Relaxed structures: AuSn4

Films of AuSn4 with (001) faces were cut to different thicknesses. Each has the bulk's composition, and bare surfaces. The in-plane lattice was held at the bulk's, and all atoms relaxed.

The (001) surface of AuSn4 (Ccce), 6.5 Å film, relaxed in r2SCAN (VASP):
10
Lattice="6.8381 0.0617 0 -3.1339 5.6865 0 0 0 18.4413" pbc="T T F"
Sn 0.37 2.445 6.844
Sn 3.334 3.303 6.844
Au 0 0 7.928
Sn 4.395 1.109 8.441
Sn -0.691 4.64 8.441
Sn 0.876 1.796 10
Sn 2.828 3.952 10
Au -1.567 2.843 10.513
Sn 4.901 0.46 11.597
Sn -1.197 5.288 11.597

The (001) surface of AuSn4 (Ccce), 9.8 Å film, relaxed in r2SCAN (VASP):
15
Lattice="6.8381 0.0617 0 -3.1339 5.6865 0 0 0 21.7012" pbc="T T F"
Sn -0.072 2.393 6.442
Sn 3.776 3.355 6.442
Au 0 0 7.784
Sn 4.386 1.302 8.536
Sn -0.682 4.446 8.536
Sn 0.797 1.828 9.726
Sn 2.907 3.92 9.726
Au -1.567 2.843 10.851
Sn 4.867 0.364 11.975
Sn -1.162 5.384 11.975
Sn 0.261 2.736 13.165
Sn 3.443 3.012 13.165
Au 0 0 13.917
Sn 4.853 1.401 15.259
Sn -1.149 4.348 15.259

The (001) surface of AuSn4 (Ccce), 13.0 Å film, relaxed in r2SCAN (VASP):
20
Lattice="6.8381 0.0617 0 -3.1339 5.6865 0 0 0 24.9612" pbc="T T F"
Sn 0.318 2.405 6.661
Sn 3.386 3.343 6.661
Au 0 0 7.879
Sn 4.388 1.258 8.566
Sn -0.684 4.49 8.566
Sn 0.8 1.861 9.816
Sn 2.904 3.887 9.816
Au -1.567 2.843 10.978
Sn 4.947 0.216 11.805
Sn -1.243 5.532 11.805
Sn 0.324 2.689 13.156
Sn 3.38 3.059 13.156
Au 0 0 13.983
Sn 4.471 1.044 15.145
Sn -0.767 4.705 15.145
Sn 0.883 1.647 16.395
Sn 2.821 4.102 16.395
Au -1.567 2.843 17.082
Sn 4.953 0.5 18.3
Sn -1.249 5.249 18.3
